Relaxed structures from a DFT study of H on O's site in HfZrO4 (Cmmm)

They can include metastable forms and reference structures, such as a clean host or a free molecule. Learned potentials proposed many of the starting structures, and made any amorphous part.

A periodic cell (HHf12O47Zr12, charge -2, atomic moments summing to 2 μB), relaxed in r2SCAN:
72
Lattice="6.855 -6.8707 0 -6.855 -6.8707 0 0 0 -9.7154" pbc="T T T"
Hf 0.004 -13.642 -9.669
O -2.11 -6.87 -9.677
Hf -0.028 -6.929 -9.692
O 2.079 -6.876 -9.71
O -1.345 -3.459 -9.709
H -0.494 -12.501 -8.1
Zr 0.019 -10.503 -8.097
O -3.514 -8.958 -8.097
O 3.479 -8.959 -8.096
O 0.006 -8.237 -8.097
Zr -3.597 -6.824 -8.096
Zr 3.437 -6.842 -8.097
O 0.004 -5.571 -8.097
O -3.477 -4.733 -8.096
O 3.441 -4.738 -8.096
Zr 0.008 -3.414 -8.097
O -0.004 -1.338 -8.096
Hf 0.004 -13.641 -6.522
Hf -3.426 -10.267 -6.478
O -1.385 -10.256 -6.47
Hf 3.431 -10.266 -6.472
O -2.111 -6.87 -6.516
Hf -0.028 -6.928 -6.502
O 2.079 -6.875 -6.484
O 4.756 -6.854 -6.453
O -1.346 -3.459 -6.484
O 1.345 -3.454 -6.472
O 1.393 -10.241 -6.449
O -4.788 -6.902 -6.363
Zr -0.006 -10.369 -4.885
O -0.012 -8.209 -4.851
Zr -3.386 -6.856 -4.859
Zr 3.429 -6.851 -4.861
O -0.01 -5.566 -4.867
O -3.415 -4.743 -4.858
O 3.417 -4.746 -4.86
Zr -0.006 -3.437 -4.863
O -0.023 -1.348 -4.887
O -0.008 -12.423 -4.754
O -3.423 -8.975 -4.847
O 3.445 -8.968 -4.848
Hf -3.413 -10.295 -3.239
O -1.356 -10.297 -3.24
O 1.353 -10.292 -3.237
Hf 3.409 -10.294 -3.239
O -4.752 -6.889 -3.237
O -2.059 -6.869 -3.238
Hf 0.013 -6.893 -3.239
O 2.081 -6.866 -3.239
O 4.762 -6.883 -3.239
O -1.351 -3.443 -3.238
O 1.345 -3.433 -3.239
Hf 0.019 -0.091 -3.238
O -0.015 -12.423 -1.722
Zr -0.006 -10.369 -1.593
O -3.423 -8.976 -1.631
O 3.445 -8.968 -1.629
O -0.012 -8.21 -1.627
Zr -3.385 -6.856 -1.617
Zr 3.428 -6.852 -1.618
O -0.008 -5.566 -1.61
O -3.415 -4.743 -1.619
O 3.418 -4.746 -1.619
Zr -0.006 -3.438 -1.615
O -0.018 -1.349 -1.589
O -4.788 -6.902 -0.113
Hf -3.426 -10.268 -0.002
O -1.386 -10.257 -0.008
Hf 3.431 -10.268 -0.005
O 1.393 -10.241 -0.029
O 4.756 -6.854 -0.024
O 1.345 -3.456 -0.005

A periodic cell (HHf12O47Zr12, charge -1), relaxed in r2SCAN:
72
Lattice="6.855 -6.8707 0 -6.855 -6.8707 0 0 0 -9.7154" pbc="T T T"
O 3.409 -8.991 -8.157
Zr -3.49 -6.783 -8.199
O 0.08 -12.433 -8.137
Zr 0.011 -10.298 -8.109
O -3.419 -8.984 -8.118
O 0.042 -8.199 -8.104
Zr 3.372 -6.909 -8.1
O -0.012 -5.551 -8.107
O 3.43 -4.76 -8.105
Zr -0.017 -3.441 -8.113
O -0.006 -1.32 -8.125
O -3.274 -4.736 -7.916
Hf -3.42 -10.254 -6.51
O -1.327 -10.319 -6.501
O 1.354 -10.284 -6.487
Hf 3.45 -10.201 -6.485
Hf -6.833 -6.877 -6.488
O -4.781 -6.853 -6.492
O -2.087 -6.856 -6.512
Hf -0.04 -6.871 -6.49
O 2.072 -6.858 -6.472
O 4.781 -6.862 -6.515
O 1.356 -3.437 -6.504
O -1.312 -3.348 -6.468
O -0.017 -12.416 -4.872
Zr 0.013 -10.308 -4.872
O -3.419 -8.953 -4.869
O 3.457 -8.896 -4.871
O -0.027 -8.194 -4.87
Zr -3.405 -6.801 -4.875
Zr 3.454 -6.793 -4.869
O -0.01 -5.539 -4.871
O -3.422 -4.703 -4.872
O 3.445 -4.721 -4.872
Zr 0.031 -3.43 -4.872
O 0.032 -1.307 -4.871
O 1.353 -10.284 -3.257
Hf 3.45 -10.203 -3.259
Hf -6.832 -6.878 -3.253
Hf -0.041 -6.871 -3.254
O 2.071 -6.859 -3.271
O -1.312 -3.353 -3.274
Hf -3.418 -10.257 -3.231
O -1.326 -10.32 -3.241
O -2.089 -6.854 -3.23
O 4.78 -6.857 -3.228
O -4.783 -6.847 -3.25
O 1.357 -3.435 -3.239
O -3.282 -4.735 -1.826
O 0.079 -12.431 -1.605
Zr 0.012 -10.298 -1.631
O -3.422 -8.983 -1.625
O 3.41 -8.99 -1.589
O 0.041 -8.199 -1.638
Zr 3.373 -6.909 -1.644
O -0.01 -5.55 -1.635
O 3.429 -4.76 -1.636
Zr -0.016 -3.442 -1.632
O -0.006 -1.319 -1.618
Zr -3.485 -6.783 -1.545
O 1.36 -10.364 -0.013
O -1.328 -10.318 -0.014
H -4.886 -7.228 -0.014
O -2.046 -7.008 -0.013
Hf -0.019 -6.878 -0.014
Hf 6.739 -6.878 -0.014
O 2.065 -6.846 -0.014
O 4.759 -6.848 -0.013
Hf -3.451 -3.737 -0.013
O -1.349 -3.498 -0.015
O 1.337 -3.43 -0.013
Hf 3.423 -3.43 -0.014

A periodic cell (HHf12O47Zr12, charge -1, atomic moments summing to 1.4 μB), relaxed in r2SCAN:
72
Lattice="6.855 -6.8707 0 -6.855 -6.8707 0 0 0 -9.7154" pbc="T T T"
Zr -3.494 -6.854 -8.227
O 0.04 -12.422 -8.132
Zr 0.013 -10.294 -8.108
O -3.416 -9.001 -8.092
O 3.426 -8.979 -8.137
O 0.047 -8.197 -8.109
Zr 3.372 -6.876 -8.088
O 0.035 -5.538 -8.1
O 3.432 -4.759 -8.115
Zr 0.008 -3.441 -8.109
O 0.014 -1.316 -8.13
O -3.381 -4.73 -8.039
Hf -3.417 -10.289 -6.496
O -1.328 -10.318 -6.499
O 1.355 -10.298 -6.484
Hf 3.441 -10.269 -6.492
Hf -6.822 -6.871 -6.489
O -4.792 -6.87 -6.457
O -2.072 -6.876 -6.508
Hf -0.045 -6.871 -6.491
O 2.078 -6.867 -6.467
O 4.78 -6.865 -6.513
O -1.326 -3.397 -6.492
O 1.355 -3.43 -6.487
O -0.021 -12.415 -4.871
Zr 0.007 -10.305 -4.871
O -3.406 -8.984 -4.871
O 3.449 -8.951 -4.871
O -0.01 -8.198 -4.87
Zr -3.398 -6.846 -4.874
Zr 3.462 -6.844 -4.871
O -0.014 -5.539 -4.871
O 3.448 -4.752 -4.871
O -3.404 -4.729 -4.872
Zr 0.01 -3.431 -4.871
O -0.013 -1.319 -4.871
O 1.354 -10.3 -3.258
Hf 3.442 -10.27 -3.251
Hf -6.822 -6.871 -3.254
O -4.792 -6.87 -3.284
Hf -0.045 -6.87 -3.252
O 2.078 -6.867 -3.275
O -1.326 -3.399 -3.25
O 1.355 -3.428 -3.255
Hf -3.417 -10.29 -3.247
O -1.329 -10.318 -3.243
O -2.073 -6.876 -3.235
O 4.78 -6.867 -3.229
Zr 3.372 -6.876 -1.654
O -3.381 -4.73 -1.704
O 0.038 -12.422 -1.61
Zr 0.013 -10.294 -1.634
O -3.417 -9.001 -1.65
O 3.425 -8.979 -1.607
O 0.046 -8.197 -1.633
O 0.036 -5.538 -1.642
O 3.431 -4.759 -1.628
Zr 0.009 -3.44 -1.633
O 0.012 -1.316 -1.613
Zr -3.492 -6.854 -1.521
Hf -3.424 -10.275 -0.014
O -1.33 -10.297 -0.013
O 1.36 -10.338 -0.014
H -4.908 -7.033 -0.016
O -1.991 -6.862 -0.013
Hf 0.003 -6.863 -0.014
O 2.088 -6.852 -0.013
O 4.738 -6.858 -0.013
Hf 6.717 -6.868 -0.013
Hf -3.427 -3.537 -0.014
O -1.334 -3.458 -0.014
O 1.353 -3.421 -0.013

A periodic cell (HHf24O95Zr24, charge +1), relaxed in r2SCAN:
144
Lattice="-13.71 0 0 -6.855 -6.8707 9.7154 -6.855 6.8707 9.7154" pbc="T T T"
H -11.624 0.001 0
O -8.978 0 0
Hf -6.855 0.001 0
O -4.785 0.001 0
O -2.095 0 0
Hf -0.109 0 0
Zr -3.457 0 1.638
Zr -10.183 0 1.708
O -15.777 0 3.221
Hf -13.69 0 3.236
O -11.607 0.001 3.236
Hf -6.819 0 3.249
O -8.92 0 3.262
O -4.763 0.001 3.251
Zr -13.711 -3.434 4.859
Zr -6.856 -3.436 4.857
O -17.13 -2.112 4.862
O -10.281 -2.109 4.862
O -13.698 -1.319 4.854
O -6.85 -1.322 4.859
Zr -17.106 0 4.869
Zr -10.304 0 4.9
O -13.698 1.32 4.854
O -6.851 1.323 4.859
O -17.13 2.113 4.861
O -10.28 2.11 4.862
Zr -13.711 3.435 4.859
Hf -17.139 -3.434 6.473
O -15.057 -3.442 6.479
O -12.362 -3.439 6.477
Hf -10.279 -3.437 6.479
O -8.197 -3.446 6.482
O -5.507 -3.436 6.475
O -15.783 0 6.482
Hf -13.71 0 6.48
O -11.626 0.001 6.493
O -8.933 0 6.481
Hf -6.845 0.001 6.477
O -4.762 0.001 6.472
Hf -17.139 3.434 6.473
O -15.057 3.443 6.48
O -12.362 3.44 6.478
Hf -10.279 3.438 6.479
O -8.197 3.447 6.482
O -5.507 3.436 6.475
O -13.722 -5.554 8.094
O -6.81 -5.556 8.121
O -17.157 -4.779 8.107
O -10.284 -4.764 8.098
Zr -13.707 -3.432 8.097
Zr -6.847 -3.428 8.098
O -17.132 -2.117 8.094
O -10.277 -2.113 8.097
O -13.707 -1.323 8.096
O -6.848 -1.322 8.096
Zr -17.136 0 8.101
Zr -10.27 0.001 8.112
O -13.708 1.324 8.096
O -6.849 1.322 8.096
O -17.131 2.118 8.094
O -10.276 2.114 8.097
Zr -13.707 3.433 8.097
Zr -6.847 3.429 8.098
O -17.158 4.779 8.107
O -10.284 4.764 8.098
O -13.722 5.555 8.094
O -6.811 5.557 8.121
O -19.214 -3.421 9.716
Hf -17.135 -3.431 9.716
O -15.056 -3.443 9.716
O -12.362 -3.441 9.716
Hf -10.281 -3.435 9.716
O -8.197 -3.45 9.716
Hf -20.554 0 9.716
O -18.477 0.001 9.716
O -15.789 0 9.716
Hf -13.708 0.001 9.716
O -11.624 0.001 9.716
O -8.925 0 9.716
O -19.214 3.422 9.716
Hf -17.135 3.431 9.716
O -15.056 3.445 9.716
O -12.362 3.442 9.716
Hf -10.281 3.436 9.716
O -8.197 3.451 9.716
O -20.521 -5.556 11.311
O -13.722 -5.554 11.338
O -17.157 -4.778 11.324
O -10.284 -4.764 11.334
Zr -20.557 -3.427 11.334
Zr -13.707 -3.432 11.334
O -17.132 -2.117 11.337
O -10.277 -2.113 11.334
O -20.558 -1.322 11.335
O -13.707 -1.323 11.335
Zr -17.136 0 11.331
Zr -10.269 0 11.319
O -20.559 1.322 11.335
O -13.708 1.323 11.335
O -17.131 2.118 11.337
O -10.276 2.114 11.334
Zr -20.557 3.429 11.334
Zr -13.707 3.433 11.334
O -17.157 4.779 11.324
O -10.284 4.764 11.334
O -20.52 5.557 11.311
O -13.722 5.555 11.338
O -21.907 -3.446 12.949
O -15.783 0 12.949
O -11.626 0 12.938
O -21.907 3.447 12.949
O -19.217 -3.436 12.957
Hf -17.139 -3.434 12.958
O -15.057 -3.442 12.952
O -12.362 -3.439 12.954
Hf -10.279 -3.437 12.952
O -22.643 0 12.951
Hf -20.555 0 12.954
O -18.471 0.001 12.96
Hf -13.71 0 12.951
O -19.217 3.436 12.957
Hf -17.139 3.434 12.958
O -15.058 3.444 12.952
O -12.362 3.44 12.954
Hf -10.279 3.438 12.952
Zr -10.304 0 14.531
Zr -13.711 -3.434 14.572
O -17.13 -2.112 14.57
O -10.28 -2.109 14.57
O -20.56 -1.322 14.572
O -13.698 -1.319 14.578
Zr -17.105 0 14.563
O -20.561 1.323 14.572
O -13.698 1.32 14.578
O -17.129 2.113 14.57
O -10.28 2.11 14.57
O -22.63 0.001 16.17
Hf -20.529 0.001 16.183
O -18.473 0.001 16.18
O -15.777 0.001 16.21
Hf -13.69 0 16.195
O -11.607 0 16.195
Zr -23.892 0 17.723
Zr -17.167 0.001 17.794

A periodic cell (HHf24O95Zr24, charge -1, atomic moments summing to 1.4 μB), relaxed in r2SCAN:
144
Lattice="-13.71 0 0 -6.855 -6.8707 9.7154 -6.855 6.8707 9.7154" pbc="T T T"
Zr -10.36 0.008 1.484
Zr -3.487 0.002 1.645
O -15.796 0.007 3.221
Hf -13.697 -0.001 3.24
O -8.931 -0.005 3.209
Hf -6.899 0 3.229
O -11.658 -0.002 3.257
O -4.782 0.004 3.26
O -3.42 -2.101 4.839
Zr -10.267 0.009 4.789
O -3.421 2.112 4.85
Zr -13.709 -3.435 4.858
Zr -6.855 -3.435 4.856
O -10.274 -2.115 4.855
O -13.719 -1.323 4.852
O -6.862 -1.325 4.858
Zr -17.123 0.008 4.859
O -13.721 1.324 4.854
O -6.863 1.326 4.858
O -10.274 2.124 4.853
Zr -13.71 3.436 4.859
Zr -6.854 3.435 4.856
Hf -17.133 -3.405 6.484
O -15.048 -3.414 6.474
O -12.36 -3.428 6.473
Hf -10.281 -3.427 6.469
O -8.197 -3.443 6.484
O -5.51 -3.425 6.475
O -15.785 -0.004 6.483
Hf -13.695 -0.001 6.476
O -11.623 0.002 6.464
O -8.933 0.001 6.47
Hf -6.858 0 6.469
O -4.772 -0.002 6.475
Hf -17.134 3.434 6.488
O -15.05 3.43 6.478
O -12.361 3.427 6.472
Hf -10.28 3.432 6.471
O -8.197 3.439 6.482
O -5.51 3.432 6.476
O -17.117 -4.735 8.034
O -6.833 -5.553 8.12
O -13.674 -5.54 8.088
O -10.288 -4.755 8.096
Zr -13.71 -3.437 8.096
Zr -6.849 -3.43 8.094
O -17.137 -2.112 8.118
O -10.277 -2.112 8.096
O -13.701 -1.321 8.097
O -6.855 -1.324 8.097
Zr -17.136 -0.006 8.102
Zr -10.282 0.001 8.078
O -13.701 1.323 8.094
O -6.857 1.323 8.095
O -17.134 2.108 8.103
O -10.277 2.115 8.097
Zr -13.708 3.439 8.096
Zr -6.85 3.43 8.095
O -17.136 4.737 8.07
O -10.289 4.76 8.097
O -13.67 5.542 8.091
O -6.854 5.55 8.113
O -15.704 -6.866 9.715
Hf -13.708 -6.869 9.715
O -11.622 -6.865 9.715
O -8.98 -6.869 9.715
Hf -17.143 -3.527 9.715
O -15.053 -3.459 9.715
O -19.216 -3.449 9.715
O -12.361 -3.421 9.715
Hf -10.284 -3.435 9.715
O -8.198 -3.439 9.715
O -18.49 0.006 9.715
O -15.783 0.004 9.715
Hf -13.702 0.002 9.715
O -11.623 0.002 9.715
O -8.936 0.001 9.715
Hf -6.86 0.002 9.715
O -19.22 3.434 9.715
O -15.05 3.447 9.715
O -12.36 3.424 9.715
Hf -10.282 3.438 9.715
O -8.199 3.438 9.715
Hf -17.139 3.476 9.715
H -18.632 6.739 9.714
Hf -6.996 6.868 9.715
O -20.543 -5.553 11.311
O -13.674 -5.54 11.342
O -10.289 -4.755 11.334
Zr -20.559 -3.429 11.336
Zr -13.711 -3.437 11.334
O -17.136 -2.112 11.312
O -10.277 -2.112 11.334
O -20.565 -1.324 11.333
O -13.701 -1.321 11.333
Zr -17.136 -0.006 11.328
O -20.567 1.323 11.335
O -13.701 1.323 11.337
O -17.133 2.108 11.327
O -10.277 2.115 11.333
Zr -20.56 3.43 11.335
Zr -13.708 3.439 11.334
O -10.289 4.76 11.333
O -20.563 5.55 11.317
O -13.67 5.542 11.339
O -17.115 -4.735 11.397
Zr -10.281 0.001 11.351
O -17.137 4.737 11.361
O -21.907 -3.443 12.946
Hf -17.133 -3.404 12.946
O -15.784 -0.004 12.947
O -21.908 3.439 12.948
Hf -17.134 3.434 12.942
O -19.22 -3.424 12.956
O -15.048 -3.414 12.956
O -12.361 -3.428 12.957
Hf -10.282 -3.428 12.961
O -22.643 0.001 12.961
Hf -20.567 -0.001 12.961
O -18.482 -0.003 12.955
Hf -13.695 -0.001 12.954
O -11.623 0.002 12.966
O -19.22 3.432 12.954
O -15.05 3.43 12.952
O -12.361 3.428 12.958
Hf -10.28 3.432 12.959
O -23.984 -2.115 14.575
O -17.129 -2.101 14.591
O -20.572 -1.325 14.572
O -13.719 -1.322 14.578
Zr -23.977 0.009 14.64
Zr -17.123 0.008 14.571
O -20.572 1.325 14.572
O -13.721 1.324 14.576
O -23.984 2.124 14.577
O -17.131 2.112 14.58
O -22.641 -0.004 16.221
Hf -20.608 0 16.201
O -18.492 0.003 16.17
O -15.796 0.007 16.209
Hf -13.696 0 16.191
O -11.658 -0.004 16.174
Zr -17.197 0.003 17.785
Zr -24.069 0.008 17.944

A periodic cell (HHf24O95Zr24, charge -2, atomic moments summing to 0.8 μB), relaxed in r2SCAN:
144
Lattice="-13.71 0 0 -6.855 -6.8707 9.7154 -6.855 6.8707 9.7154" pbc="T T T"
Hf -6.855 0 -0.001
Zr -10.394 -0.056 1.438
Zr -3.472 -0.01 1.641
O -15.798 -0.023 3.227
Hf -13.701 -0.005 3.24
O -8.924 0.01 3.226
Hf -6.906 0.001 3.227
O -4.782 -0.016 3.25
O -11.672 0 3.254
Zr -10.271 -0.027 4.766
O -13.716 1.317 4.849
O -3.425 2.081 4.81
O -10.283 -2.136 4.863
O -3.43 -2.122 4.852
O -13.728 -1.329 4.86
O -6.858 -1.331 4.857
Zr -3.426 -0.025 4.855
O -6.857 1.322 4.859
O -10.287 2.106 4.852
Zr -13.699 3.429 4.858
Zr -6.852 3.432 4.855
Hf -17.134 -3.445 6.508
O -15.049 -3.434 6.475
O -12.364 -3.43 6.476
Hf -10.281 -3.432 6.468
O -8.198 -3.439 6.479
O -5.511 -3.441 6.484
O -15.791 0.015 6.481
Hf -13.7 0.003 6.476
O -11.632 -0.005 6.467
O -8.939 -0.007 6.466
Hf -6.866 -0.006 6.466
O -4.78 0.006 6.475
Hf -17.134 3.35 6.488
O -15.042 3.372 6.454
O -12.368 3.428 6.482
Hf -10.292 3.415 6.46
O -8.204 3.435 6.477
O -5.518 3.418 6.477
O -17.027 4.755 7.912
O -6.874 -5.556 8.107
O -13.661 -5.542 8.09
O -10.286 -4.767 8.101
O -17.131 -4.737 8.075
Zr -13.715 -3.441 8.095
Zr -6.857 -3.44 8.093
O -17.138 -2.1 8.101
O -10.281 -2.119 8.101
O -13.706 -1.325 8.092
O -6.864 -1.329 8.092
Zr -17.142 0.045 8.105
Zr -10.288 -0.006 8.072
O -13.712 1.32 8.101
O -6.866 1.315 8.097
O -17.159 2.13 8.13
O -10.282 2.104 8.095
Zr -13.747 3.438 8.1
Zr -6.864 3.419 8.093
O -10.29 4.745 8.096
O -13.683 5.539 8.087
O -6.838 5.542 8.111
O -15.692 -6.834 9.716
H -18.615 -6.45 9.714
Hf -17.148 -3.483 9.715
O -19.229 -3.436 9.715
O -15.05 -3.443 9.714
O -12.364 -3.425 9.715
Hf -10.287 -3.446 9.714
O -8.204 -3.437 9.714
O -18.499 -0.009 9.715
O -15.786 -0.003 9.714
Hf -13.708 -0.005 9.715
O -11.629 -0.006 9.715
O -8.941 -0.007 9.715
Hf -6.866 -0.013 9.714
O -12.379 3.412 9.714
Hf -10.303 3.429 9.714
O -8.21 3.427 9.715
O -19.233 3.465 9.714
O -15.074 3.506 9.715
Hf -17.19 3.754 9.715
O -11.614 6.858 9.714
O -8.956 6.857 9.715
Hf -6.953 6.855 9.715
O -20.584 -5.556 11.323
O -13.661 -5.542 11.34
O -10.286 -4.767 11.328
Zr -20.568 -3.44 11.336
Zr -13.716 -3.441 11.334
O -17.137 -2.1 11.329
O -10.281 -2.119 11.329
O -20.575 -1.329 11.337
O -13.706 -1.325 11.337
Zr -17.142 0.044 11.323
O -20.575 1.315 11.332
O -13.711 1.32 11.328
O -17.158 2.13 11.3
O -10.282 2.104 11.334
Zr -20.573 3.418 11.336
Zr -13.746 3.438 11.329
O -10.29 4.745 11.333
O -20.545 5.543 11.318
O -13.683 5.539 11.343
O -17.129 -4.737 11.354
Zr -10.288 -0.007 11.357
O -17.03 4.756 11.518
O -19.222 -3.439 12.946
Hf -17.135 -3.446 12.921
O -15.791 0.016 12.948
Hf -17.134 3.35 12.941
O -12.368 3.428 12.948
O -21.909 -3.44 12.95
O -15.049 -3.434 12.954
O -12.365 -3.431 12.953
Hf -10.281 -3.433 12.961
O -22.648 -0.007 12.964
Hf -20.575 -0.007 12.963
O -18.49 0.006 12.954
Hf -13.7 0.003 12.954
O -11.632 -0.004 12.962
O -21.914 3.436 12.952
O -19.227 3.417 12.953
O -15.042 3.37 12.975
Hf -10.292 3.415 12.969
O -17.139 -2.122 14.577
O -10.285 -2.136 14.566
O -20.568 -1.331 14.572
O -13.728 -1.329 14.57
Zr -17.136 -0.025 14.574
O -20.566 1.322 14.57
O -13.716 1.318 14.58
O -17.135 2.081 14.62
O -10.286 2.107 14.577
Zr -20.561 3.432 14.574
Zr -13.699 3.43 14.572
Zr -23.981 -0.027 14.662
O -22.634 0.011 16.203
Hf -20.616 0.001 16.202
O -18.491 -0.016 16.179
O -15.798 -0.023 16.202
Hf -13.7 -0.005 16.189
O -11.671 -0.002 16.176
Zr -17.181 -0.01 17.789
Zr -24.102 -0.056 17.99

A periodic cell (HHf24O95Zr24, atomic moments summing to 0.8 μB), relaxed in r2SCAN:
144
Lattice="-13.71 0 0 -6.855 -6.8707 9.7154 -6.855 6.8707 9.7154" pbc="T T T"
O -8.867 0 -0.001
Hf -6.858 0 -0.001
O -4.764 0 -0.001
O -2.11 0 0
Hf -0.131 0 0
Zr -10.288 0 1.591
Zr -3.472 0 1.639
O -15.784 0 3.224
Hf -13.688 0 3.241
O -8.917 0 3.22
Hf -6.86 0 3.234
O -11.638 0.001 3.279
O -4.766 0 3.262
Zr -10.266 0 4.837
Zr -13.716 -3.436 4.86
Zr -6.861 -3.434 4.854
O -17.128 -2.116 4.864
O -10.266 -2.114 4.857
O -13.718 -1.324 4.856
O -6.855 -1.324 4.86
Zr -17.108 0 4.865
O -13.719 1.324 4.856
O -6.855 1.324 4.859
O -17.128 2.116 4.864
O -10.266 2.114 4.857
Zr -13.716 3.437 4.86
Hf -17.141 -3.443 6.477
O -15.058 -3.448 6.486
O -12.36 -3.429 6.471
Hf -10.28 -3.435 6.475
O -8.197 -3.445 6.483
O -5.51 -3.437 6.47
O -15.779 0 6.486
Hf -13.694 0 6.478
O -11.617 0 6.471
O -8.925 0 6.482
Hf -6.848 0 6.474
O -4.764 0 6.473
Hf -17.141 3.443 6.477
O -15.058 3.449 6.486
O -12.36 3.428 6.471
Hf -10.28 3.435 6.475
O -8.197 3.445 6.483
O -5.51 3.437 6.47
O -6.82 -5.554 8.118
O -13.671 -5.545 8.09
O -17.184 -4.766 8.116
O -10.285 -4.76 8.094
Zr -13.701 -3.438 8.097
Zr -6.845 -3.43 8.095
O -17.131 -2.114 8.091
O -10.275 -2.115 8.095
O -13.701 -1.323 8.095
O -6.848 -1.324 8.096
Zr -17.133 0 8.095
Zr -10.275 0 8.09
O -13.701 1.323 8.095
O -6.849 1.324 8.096
O -17.131 2.114 8.091
O -10.274 2.115 8.095
Zr -13.701 3.438 8.097
Zr -6.845 3.431 8.095
O -17.185 4.766 8.116
O -10.285 4.76 8.094
O -13.671 5.545 8.09
O -6.821 5.555 8.118
H -18.563 -6.87 9.713
O -19.217 -3.409 9.715
Hf -17.133 -3.425 9.715
O -15.053 -3.445 9.715
O -12.356 -3.43 9.715
Hf -10.278 -3.435 9.715
O -8.195 -3.446 9.715
Hf -20.561 0 9.715
O -18.479 0 9.715
O -15.786 0 9.715
Hf -13.701 0 9.715
O -11.621 0 9.715
O -8.927 0 9.714
O -19.217 3.409 9.715
Hf -17.133 3.425 9.715
O -15.053 3.445 9.715
O -12.356 3.43 9.715
Hf -10.278 3.435 9.715
O -8.195 3.447 9.715
O -20.531 -5.554 11.312
O -13.671 -5.545 11.34
O -17.186 -4.766 11.313
O -10.285 -4.76 11.335
Zr -20.555 -3.431 11.334
Zr -13.701 -3.438 11.332
O -17.131 -2.113 11.339
O -10.275 -2.114 11.334
O -20.559 -1.324 11.333
O -13.7 -1.323 11.335
Zr -17.133 0 11.334
Zr -10.274 0 11.337
O -20.559 1.324 11.333
O -13.701 1.323 11.335
O -17.131 2.114 11.339
O -10.274 2.115 11.334
Zr -20.555 3.431 11.334
Zr -13.701 3.438 11.332
O -17.186 4.766 11.314
O -10.286 4.76 11.336
O -13.67 5.545 11.34
O -20.53 5.554 11.312
O -21.907 -3.444 12.947
O -15.058 -3.448 12.943
O -22.635 0 12.948
O -15.778 0 12.944
O -21.908 3.444 12.947
O -15.058 3.449 12.943
O -19.219 -3.437 12.96
Hf -17.14 -3.443 12.953
O -12.36 -3.428 12.959
Hf -10.28 -3.435 12.954
Hf -20.557 0 12.955
O -18.473 0 12.956
Hf -13.694 0 12.952
O -11.617 0 12.957
O -19.22 3.437 12.96
Hf -17.14 3.443 12.953
O -12.36 3.428 12.959
Hf -10.28 3.435 12.954
Zr -13.716 -3.436 14.569
O -23.977 -2.114 14.572
O -17.128 -2.115 14.566
O -20.564 -1.323 14.57
O -13.717 -1.323 14.574
Zr -23.977 0 14.59
Zr -17.107 0 14.564
O -20.564 1.324 14.57
O -13.717 1.324 14.574
O -23.977 2.114 14.572
O -17.127 2.115 14.566
O -22.626 0 16.208
Hf -20.567 0 16.195
O -18.475 0 16.168
O -15.783 0 16.206
Hf -13.686 0 16.189
O -11.635 0 16.154
Zr -23.991 0 17.835
Zr -17.18 0 17.791

A periodic cell (HHf12O47Zr12, charge +1), relaxed in HSE06:
72
Lattice="6.855 -6.8707 0 -6.855 -6.8707 0 0 0 -9.7154" pbc="T T T"
O 0.038 -12.419 -8.122
Zr -0.002 -10.299 -8.101
O -3.453 -8.955 -8.113
O 3.423 -8.976 -8.097
O -0.016 -8.193 -8.096
Zr 3.389 -6.872 -8.086
O -0.016 -5.547 -8.096
O -3.452 -4.787 -8.111
O 3.423 -4.766 -8.097
Zr -0.002 -3.433 -8.1
O 0.038 -1.32 -8.123
Zr -3.317 -6.874 -8.022
O -1.341 -10.309 -6.486
O 1.328 -10.303 -6.478
Hf 3.418 -10.308 -6.477
Hf -6.843 -6.868 -6.487
O -4.744 -6.871 -6.503
Hf 0.035 -6.868 -6.47
O 2.108 -6.87 -6.46
O 4.775 -6.871 -6.501
O -1.341 -3.431 -6.486
O 1.328 -3.439 -6.478
Hf 3.419 -3.438 -6.476
O -2.084 -6.871 -6.45
O 0.019 -12.42 -4.86
Zr -0.01 -10.307 -4.86
O -3.436 -8.972 -4.86
O 3.431 -8.977 -4.86
O 0.004 -8.2 -4.861
Zr -3.489 -6.872 -4.858
Zr 3.486 -6.874 -4.86
O 0.003 -5.541 -4.86
O -3.435 -4.772 -4.86
O 3.431 -4.764 -4.86
Zr -0.01 -3.434 -4.859
O 0.018 -1.32 -4.86
O -2.084 -6.872 -3.271
Hf 0.036 -6.872 -3.251
O 2.108 -6.871 -3.261
O -1.341 -10.31 -3.234
O 1.328 -10.302 -3.242
Hf 3.419 -10.307 -3.24
Hf -6.842 -6.871 -3.231
O -4.744 -6.871 -3.216
O 4.775 -6.87 -3.219
O -1.341 -3.43 -3.234
O 1.328 -3.438 -3.242
Hf 3.419 -3.436 -3.241
Zr -3.315 -6.873 -1.696
O 0.039 -12.42 -1.597
Zr -0.001 -10.3 -1.62
O -3.452 -8.956 -1.608
O 3.423 -8.976 -1.623
O -0.016 -8.193 -1.624
Zr 3.39 -6.872 -1.634
O -0.016 -5.548 -1.626
O -3.452 -4.788 -1.609
O 3.423 -4.766 -1.623
Zr -0.001 -3.438 -1.62
O 0.037 -1.32 -1.597
O -1.34 -10.313 -0.003
O 1.33 -10.283 -0.002
Hf 3.419 -10.306 -0.001
H -4.756 -6.871 -0.002
O -2.129 -6.869 -0.002
Hf -0.003 -6.867 -0.002
O 2.079 -6.87 -0.003
O 4.74 -6.871 -0.002
Hf 6.737 -6.866 -0.002
O 1.329 -3.458 -0.002
O -1.34 -3.429 -0.003
Hf 3.42 -3.44 -0.001
